Trigonal MnSnCl6 from first principles

MnSnCl6 was modelled from MnGeCl6 (R3; itself made from FeCl3 by substitution) by replacing Ge by Sn.

rev-vdW-DF2: plane-wave DFT (VASP), gave the structure

Computing times, on virtual CPUs of a shared server
Method | k-points | One run
rev-vdW-DF2 (VASP) | 8×8×8 | 3.3 min on 12 CPUs
One run is the wall time to compute the 8-atom cell from scratch, at fixed geometry with those k-points, plus any analysis of its bands, orbitals and charges, which differs between methods.

The formation energy's elemental references include antiferromagnetic fcc Mn. The spins were started parallel, and another order may lie lower.

{"space_group": "R3 (No. 146, hexagonal axes)", "abc_angstrom": [6.322, 6.322, 17.512], "angles": [90, 90, 120], "sites": [["Cl", "9b", 0.0042, 0.65, 0.081], ["Cl", "9b", 0.0117, 0.3265, 0.2525], ["Mn", "3a", 0, 0, 0.6658], ["Sn", "3a", 0, 0, 0.3335]]}

Mn has 6 Cl at 2.52 Å; Sn has 6 Cl at 2.47 Å.

Property | rev-vdW-DF2
Band gap (eV) | 1.10
Formation energy (eV/atom) | −1.127
Spin moment per atom (μB) | 0.62
Volume per atom (Å³) | 25.26
Harmonic-mean electron mass (m_e) | 1.115

In rev-vdW-DF2 the valence edge is mainly Mn d and Cl p; the conduction edge is mainly Cl p and Sn s. Local-orbital LDA in the program SIESTA disagrees on the band gap, giving 0.75 eV.